Relaxed structures: CaC2

In CaC2, one C atom in 16 (5-fold site) was replaced by B or N. All runs used one cell of 24 atoms, in which the atoms and the lattice relaxed.

CaC2 (C2/m), relaxed in r2SCAN:
{"group": "C2/m", "cell": {"a": 7.164, "b": 3.824, "c": 7.399, "beta": 107.02}, "sites": [["C", "4i", 0.0481, 0.5, 0.9418], ["C", "4i", 0.0792, 0, 0.5642], ["Ca", "4i", 0.2031, 0, 0.2466]]}

CaC2 (C2/m), relaxed in r2SCAN+D4:
{"group": "C2/m", "cell": {"a": 7.152, "b": 3.811, "c": 7.374, "beta": 107.04}, "sites": [["C", "4i", 0.0487, 0.5, 0.9421], ["C", "4i", 0.0794, 0, 0.5643], ["Ca", "4i", 0.2026, 0, 0.2464]]}

B substituting for C (5-fold site) in CaC2 (C2/m), 1 in 16, spin-polarized, relaxed in r2SCAN:
24
Lattice="0 -7.7384 0 -7.1798 -3.8692 -0.014 2.157 3.8692 -7.0491" pbc="T T T"
C 1.676 -1.9 -6.697
C 1.676 1.9 -6.697
C -1.908 -3.869 -6.643
C -1.884 0 -6.612
Ca -4.141 -7.738 -5.38
Ca -0.467 -5.804 -5.271
Ca -4.102 -3.869 -5.333
Ca -0.467 -1.935 -5.271
C -2.983 -5.827 -3.994
C 0.593 -3.869 -4.046
C -2.983 -1.912 -3.994
C 0.671 0 -3.943
B -5.659 -7.738 -3.063
C -2.126 -5.816 -3.083
C -5.643 -3.869 -3.058
C -2.126 -1.922 -3.083
Ca -0.951 -3.869 -1.795
Ca -0.949 0 -1.758
Ca -4.451 -5.707 -1.669
Ca -4.451 -2.031 -1.669
C -6.687 -9.674 -0.447
C -3.13 -7.738 -0.425
C -6.687 -5.803 -0.447
C -3.094 -3.869 -0.379

B substituting for C (5-fold site) in CaC2 (C2/m), 1 in 16, spin-polarized, relaxed in PBEsol:
24
Lattice="0 -7.6413 0 -7.0854 -3.8207 -0.0176 2.125 3.8207 -6.9965" pbc="T T T"
C -1.889 -3.821 -6.581
C 1.639 -1.873 -6.645
C -1.872 0 -6.556
C 1.639 1.873 -6.645
Ca -4.111 -7.641 -5.344
Ca -4.066 -3.821 -5.295
Ca -0.481 -5.735 -5.231
Ca -0.481 -1.906 -5.231
C -2.955 -5.761 -3.975
C 0.578 -3.821 -4.026
C -2.955 -1.88 -3.975
C 0.659 0 -3.921
C -2.096 -5.743 -3.057
C -2.096 -1.899 -3.057
B -5.58 -7.641 -3.034
C -5.563 -3.821 -3.026
Ca -0.924 -3.821 -1.785
Ca -4.375 -5.641 -1.659
Ca -4.375 -2 -1.659
Ca -0.92 0 -1.749
C -6.593 -9.545 -0.459
C -6.593 -5.738 -0.459
C -3.075 -7.641 -0.424
C -3.04 -3.821 -0.376

B substituting for C (5-fold site) in CaC2 (C2/m), 1 in 16, spin-polarized, relaxed in r2SCAN+D4:
24
Lattice="0 -7.7114 0 -7.1622 -3.8557 -0.0131 2.1525 3.8557 -7.0295" pbc="T T T"
C 1.669 -1.894 -6.681
C 1.669 1.894 -6.681
C -1.904 -3.856 -6.622
C -1.881 0 -6.593
Ca -4.134 -7.711 -5.367
Ca -0.469 -5.783 -5.256
Ca -4.095 -3.856 -5.318
Ca -0.469 -1.928 -5.256
C -2.978 -5.809 -3.984
C 0.592 -3.856 -4.033
C -2.978 -1.902 -3.984
C 0.671 0 -3.932
B -5.641 -7.711 -3.052
C -2.12 -5.794 -3.076
C -2.12 -1.918 -3.076
C -5.627 -3.856 -3.045
Ca -0.944 -3.856 -1.789
Ca -0.944 0 -1.754
Ca -4.437 -5.689 -1.663
Ca -4.437 -2.022 -1.663
C -6.669 -9.638 -0.446
C -3.12 -7.711 -0.422
C -6.669 -5.785 -0.446
C -3.082 -3.856 -0.374

N substituting for C (5-fold site) in CaC2 (C2/m), 1 in 16, relaxed in r2SCAN:
24
Lattice="0 -7.6063 0 -7.2506 -3.8032 -0.0021 2.1901 3.8032 -6.9226" pbc="T T T"
C -1.96 0 -6.578
C -1.93 -3.803 -6.537
C 1.698 -1.913 -6.518
C 1.698 1.913 -6.518
Ca -4.089 -7.606 -5.31
Ca -0.522 -5.745 -5.283
Ca -0.522 -1.861 -5.283
Ca -4.098 -3.803 -5.203
C -2.989 -5.787 -3.871
C -2.989 -1.82 -3.871
C 0.632 0 -3.905
C 0.734 -3.803 -3.837
C -2.058 -5.611 -3.054
C -2.058 -1.995 -3.054
N -5.69 -7.606 -2.998
C -5.715 -3.803 -3.042
Ca -4.571 -5.67 -1.677
Ca -4.571 -1.936 -1.677
Ca -0.967 0 -1.723
Ca -0.958 -3.803 -1.589
C -6.769 -9.505 -0.394
C -3.147 -7.606 -0.408
C -6.769 -5.708 -0.394
C -3.117 -3.803 -0.37

N substituting for C (5-fold site) in CaC2 (C2/m), 1 in 16, relaxed in PBEsol:
24
Lattice="0 -7.5107 0 -7.1627 -3.7554 -0.008 2.1579 3.7554 -6.8713" pbc="T T T"
C -1.927 -3.755 -6.494
C 1.664 -1.89 -6.462
C -1.952 0 -6.53
C 1.664 1.89 -6.462
Ca -4.056 -7.511 -5.273
Ca -0.537 -5.671 -5.245
Ca -4.069 -3.755 -5.169
Ca -0.537 -1.84 -5.245
C -2.959 -5.707 -3.854
C -2.959 -1.804 -3.854
C 0.614 0 -3.885
C 0.707 -3.755 -3.819
N -5.624 -7.511 -2.982
C -2.027 -5.544 -3.024
C -5.643 -3.755 -3.019
C -2.027 -1.967 -3.024
Ca -4.5 -5.6 -1.67
Ca -4.5 -1.911 -1.67
Ca -0.94 0 -1.709
Ca -0.932 -3.755 -1.578
C -6.677 -9.387 -0.399
C -3.097 -7.511 -0.41
C -6.677 -5.634 -0.399
C -3.069 -3.755 -0.376

N substituting for C (5-fold site) in CaC2 (C2/m), 1 in 16, relaxed in r2SCAN+D4:
24
Lattice="0 -7.5835 0 -7.2363 -3.7918 -0.0035 2.1844 3.7918 -6.8999" pbc="T T T"
C -1.958 0 -6.557
C -1.93 -3.792 -6.518
C 1.692 -1.906 -6.496
C 1.692 1.906 -6.496
Ca -4.085 -7.584 -5.292
Ca -0.524 -5.727 -5.265
Ca -0.524 -1.856 -5.265
Ca -4.095 -3.792 -5.187
C -2.985 -5.769 -3.858
C -2.985 -1.815 -3.858
C 0.627 0 -3.892
C 0.729 -3.792 -3.827
N -5.68 -7.584 -2.99
C -2.052 -5.594 -3.044
C -5.702 -3.792 -3.034
C -2.052 -1.989 -3.044
Ca -4.56 -5.654 -1.674
Ca -4.56 -1.929 -1.674
Ca -0.961 0 -1.717
Ca -0.952 -3.792 -1.584
C -6.754 -9.478 -0.394
C -3.139 -7.584 -0.407
C -6.754 -5.689 -0.394
C -3.11 -3.792 -0.371
